Gd4IrSn (F-43m)

The starting structure is that of Tb4IrIn (F-43m), with Tb replaced by Gd, and In replaced by Sn.

Method
VASP relaxed the atoms and the lattice in PBE+U, with PBE PAW potentials (Sn_d, Gd, Ir), a 520 eV cutoff, Gaussian smearing of 0.1 eV, U = 6 eV on Gd f and 3×3×3 k-points along the computed cell's own vectors. The spins are collinear and spin–orbit coupling is left out, so no moment has an orbital part. An atom's moment is the part within a sphere round it, so the atoms' moments needn't add up to the cell's.

Computing times, on virtual CPUs of a shared Intel Xeon server
Method | k-points | Work | Runs | Total CPU time
PBE+U (VASP) | 3×3×3 | 1 cell of 24 atoms, relaxed | 2 | 6.8 h
A total includes any relaxation, mostly from another method's geometry, and further runs for band edges, spin states, other properties or references, whose cells and meshes can differ.

The PBE+U formation energy is against the pure elements, each relaxed by the same method, and has no fitted corrections. In a test on known compounds, such values lay typically 0.05 eV per atom from measured enthalpies, and over 0.18 in one case of ten. It doesn't show whether the crystal is stable against other compounds.

Structure
The crystal is cubic (F-43m). Its 24-atom cell in extended XYZ format, in Å:
24
Lattice="0 6.9373 6.9373 6.9373 0 6.9373 6.9373 6.9373 0" pbc="T T T"
Sn 4.661 4.661 9.213
Sn 9.213 4.661 4.661
Sn 4.661 9.213 4.661
Sn 9.213 9.213 9.213
Gd 8.302 12.51 8.302
Gd 3.469 3.469 0.766
Gd 6.171 3.469 3.469
Gd 4.312 6.937 6.937
Gd 3.469 0.766 3.469
Gd 6.937 6.937 9.563
Gd 8.302 8.302 12.51
Gd 3.469 3.469 6.171
Gd 12.51 12.51 12.51
Gd 9.563 6.937 6.937
Gd 6.937 6.937 4.312
Gd 6.937 4.312 6.937
Gd 6.937 9.563 6.937
Gd 0.766 3.469 3.469
Gd 12.51 8.302 8.302
Gd 3.469 6.171 3.469
Ir 5.421 5.421 1.517
Ir 1.517 1.517 1.517
Ir 1.517 5.421 5.421
Ir 5.421 1.517 5.421

Spin moments in μB, in the same order of atoms:
PBE+U: −0.01 −0.01 −0.01 −0.01 6.98 6.96 6.96 7.09 6.96 7.09 6.98 6.96 6.98 7.09 7.09 7.09 7.09 6.96 6.98 6.96 −0.13 −0.13 −0.13 −0.13

Results
Net spin moment of the 24-atom cell: PBE+U gives 119.44 μB
Formation energy: PBE+U gives −0.583 eV/atom
Volume: PBE+U gives 27.82 Å³ per atom

In PBE+U the state given has parallel spins, and no gap or one of under 0.1 eV. Its spins started with sizes of 7 μB on Gd. The crystal was relaxed from a start with parallel spins. No other order was tried, so the true one is left open. The relaxation kept the symmetry of the atoms and their starting spins. Any distortions of under 0.02 Å were then averaged out.